Relaxed structures: Nb3Rh

In Nb3Rh, one Nb atom in 24 was replaced by Sc, Zr or Mo. All runs used one cell of 32 atoms, in which the atoms and the lattice relaxed.

Sc substituting for Nb in Nb3Rh (Pm-3n), 1 in 24, relaxed in r2SCAN:
{"group": "I-4m2", "cell": {"a": 10.299, "c": 10.327}, "sites": [["Nb", "2b", 0, 0, 0.5], ["Nb", "2c", 0, 0.5, 0.25], ["Nb", "2d", 0, 0.5, 0.75], ["Nb", "4e", 0, 0, 0.2566], ["Nb", "4f", 0, 0.5, 0.5004], ["Nb", "16j", 0.1251, 0.25, 0.125], ["Nb", "16j", 0.1254, 0.2499, 0.6244], ["Rh", "8i", 0, 0.251, 0.3752], ["Rh", "8i", 0, 0.2516, 0.8738], ["Sc", "2a", 0, 0, 0]]}

Sc substituting for Nb in Nb3Rh (Pm-3n), 1 in 24, relaxed in PBEsol:
{"group": "I-4m2", "cell": {"a": 10.224, "c": 10.24}, "sites": [["Nb", "2b", 0, 0, 0.5], ["Nb", "2c", 0, 0.5, 0.25], ["Nb", "2d", 0, 0.5, 0.75], ["Nb", "4e", 0, 0, 0.2557], ["Nb", "4f", 0, 0.5, 0.5003], ["Nb", "16j", 0.1251, 0.2501, 0.1249], ["Nb", "16j", 0.1253, 0.2497, 0.6246], ["Rh", "8i", 0, 0.251, 0.3751], ["Rh", "8i", 0, 0.2518, 0.874], ["Sc", "2a", 0, 0, 0]]}

Sc substituting for Nb in Nb3Rh (Pm-3n), 1 in 24, relaxed in HSE06:
{"group": "I-4m2", "cell": {"a": 10.25, "c": 10.287}, "sites": [["Nb", "2b", 0, 0, 0.5], ["Nb", "2c", 0, 0.5, 0.25], ["Nb", "2d", 0, 0.5, 0.75], ["Nb", "4e", 0, 0, 0.2576], ["Nb", "4f", 0, 0.5, 0.5006], ["Nb", "16j", 0.125, 0.2498, 0.125], ["Nb", "16j", 0.1255, 0.2501, 0.6243], ["Rh", "8i", 0, 0.2511, 0.3752], ["Rh", "8i", 0, 0.2516, 0.8735], ["Sc", "2a", 0, 0, 0]]}

Sc substituting for Nb in Nb3Rh (Pm-3n), 1 in 24, relaxed in HISS:
{"group": "I-4m2", "cell": {"a": 10.234, "c": 10.281}, "sites": [["Nb", "2b", 0, 0, 0.5], ["Nb", "2c", 0, 0.5, 0.25], ["Nb", "2d", 0, 0.5, 0.75], ["Nb", "4e", 0, 0, 0.2583], ["Nb", "4f", 0, 0.5, 0.5008], ["Nb", "16j", 0.1248, 0.2497, 0.1251], ["Nb", "16j", 0.1256, 0.2503, 0.6243], ["Rh", "8i", 0, 0.2512, 0.3754], ["Rh", "8i", 0, 0.2515, 0.8733], ["Sc", "2a", 0, 0, 0]]}

Zr substituting for Nb in Nb3Rh (Pm-3n), 1 in 24, relaxed in r2SCAN:
{"group": "I-4m2", "cell": {"a": 10.313, "c": 10.33}, "sites": [["Nb", "2b", 0, 0, 0.5], ["Nb", "2c", 0, 0.5, 0.25], ["Nb", "2d", 0, 0.5, 0.75], ["Nb", "4e", 0, 0, 0.2553], ["Nb", "4f", 0, 0.5, 0.5003], ["Nb", "16j", 0.125, 0.2499, 0.6251], ["Nb", "16j", 0.1253, 0.2514, 0.1254], ["Rh", "8i", 0, 0.2505, 0.3754], ["Rh", "8i", 0, 0.2525, 0.8745], ["Zr", "2a", 0, 0, 0]]}

Zr substituting for Nb in Nb3Rh (Pm-3n), 1 in 24, relaxed in PBEsol:
{"group": "I-4m2", "cell": {"a": 10.236, "c": 10.248}, "sites": [["Nb", "2b", 0, 0, 0.5], ["Nb", "2c", 0, 0.5, 0.25], ["Nb", "2d", 0, 0.5, 0.75], ["Nb", "4e", 0, 0, 0.2549], ["Nb", "4f", 0, 0.5, 0.5002], ["Nb", "16j", 0.125, 0.2498, 0.6251], ["Nb", "16j", 0.1254, 0.2515, 0.1253], ["Rh", "8i", 0, 0.2504, 0.3753], ["Rh", "8i", 0, 0.2523, 0.8745], ["Zr", "2a", 0, 0, 0]]}

Zr substituting for Nb in Nb3Rh (Pm-3n), 1 in 24, relaxed in HSE06:
{"group": "I-4m2", "cell": {"a": 10.265, "c": 10.284}, "sites": [["Nb", "2b", 0, 0, 0.5], ["Nb", "2c", 0, 0.5, 0.25], ["Nb", "2d", 0, 0.5, 0.75], ["Nb", "4e", 0, 0, 0.2553], ["Nb", "4f", 0, 0.5, 0.5004], ["Nb", "16j", 0.125, 0.25, 0.6251], ["Nb", "16j", 0.1253, 0.2514, 0.1254], ["Rh", "8i", 0, 0.2505, 0.3754], ["Rh", "8i", 0, 0.2527, 0.8744], ["Zr", "2a", 0, 0, 0]]}

Zr substituting for Nb in Nb3Rh (Pm-3n), 1 in 24, relaxed in HISS:
{"group": "I-4m2", "cell": {"a": 10.25, "c": 10.273}, "sites": [["Nb", "2b", 0, 0, 0.5], ["Nb", "2c", 0, 0.5, 0.25], ["Nb", "2d", 0, 0.5, 0.75], ["Nb", "4e", 0, 0, 0.2556], ["Nb", "4f", 0, 0.5, 0.5004], ["Nb", "16j", 0.125, 0.2501, 0.6251], ["Nb", "16j", 0.1252, 0.2514, 0.1254], ["Rh", "8i", 0, 0.2506, 0.3754], ["Rh", "8i", 0, 0.2528, 0.8744], ["Zr", "2a", 0, 0, 0]]}

Mo substituting for Nb in Nb3Rh (Pm-3n), 1 in 24, relaxed in r2SCAN:
{"group": "I-4m2", "cell": {"a": 10.282, "c": 10.277}, "sites": [["Mo", "2d", 0, 0.5, 0.75], ["Nb", "2a", 0, 0, 0], ["Nb", "2b", 0, 0, 0.5], ["Nb", "2c", 0, 0.5, 0.25], ["Nb", "4e", 0, 0, 0.2504], ["Nb", "4f", 0, 0.5, 0.5042], ["Nb", "16j", 0.1249, 0.2517, 0.6258], ["Nb", "16j", 0.1251, 0.2504, 0.1255], ["Rh", "8i", 0, 0.2498, 0.8765], ["Rh", "8i", 0, 0.2503, 0.376]]}

Mo substituting for Nb in Nb3Rh (Pm-3n), 1 in 24, relaxed in PBEsol:
{"group": "I-4m2", "cell": {"a": 10.204, "c": 10.2}, "sites": [["Mo", "2d", 0, 0.5, 0.75], ["Nb", "2a", 0, 0, 0], ["Nb", "2b", 0, 0, 0.5], ["Nb", "2c", 0, 0.5, 0.25], ["Nb", "4e", 0, 0, 0.2503], ["Nb", "4f", 0, 0.5, 0.5039], ["Nb", "16j", 0.1249, 0.2517, 0.6257], ["Nb", "16j", 0.1251, 0.2503, 0.1254], ["Rh", "8i", 0, 0.25, 0.8761], ["Rh", "8i", 0, 0.2502, 0.3758]]}

Mo substituting for Nb in Nb3Rh (Pm-3n), 1 in 24, relaxed in HSE06:
{"group": "I-4m2", "cell": {"a": 10.236, "c": 10.23}, "sites": [["Mo", "2d", 0, 0.5, 0.75], ["Nb", "2a", 0, 0, 0], ["Nb", "2b", 0, 0, 0.5], ["Nb", "2c", 0, 0.5, 0.25], ["Nb", "4e", 0, 0, 0.2505], ["Nb", "4f", 0, 0.5, 0.5043], ["Nb", "16j", 0.1249, 0.2518, 0.6258], ["Nb", "16j", 0.125, 0.2503, 0.1255], ["Rh", "8i", 0, 0.25, 0.8766], ["Rh", "8i", 0, 0.2504, 0.3761]]}

Mo substituting for Nb in Nb3Rh (Pm-3n), 1 in 24, relaxed in HISS:
{"group": "I-4m2", "cell": {"a": 10.22, "c": 10.216}, "sites": [["Mo", "2d", 0, 0.5, 0.75], ["Nb", "2a", 0, 0, 0], ["Nb", "2b", 0, 0, 0.5], ["Nb", "2c", 0, 0.5, 0.25], ["Nb", "4e", 0, 0, 0.2507], ["Nb", "4f", 0, 0.5, 0.5044], ["Nb", "16j", 0.1248, 0.2516, 0.6257], ["Nb", "16j", 0.125, 0.2502, 0.1253], ["Rh", "8i", 0, 0.2505, 0.8763], ["Rh", "8i", 0, 0.2506, 0.3758]]}
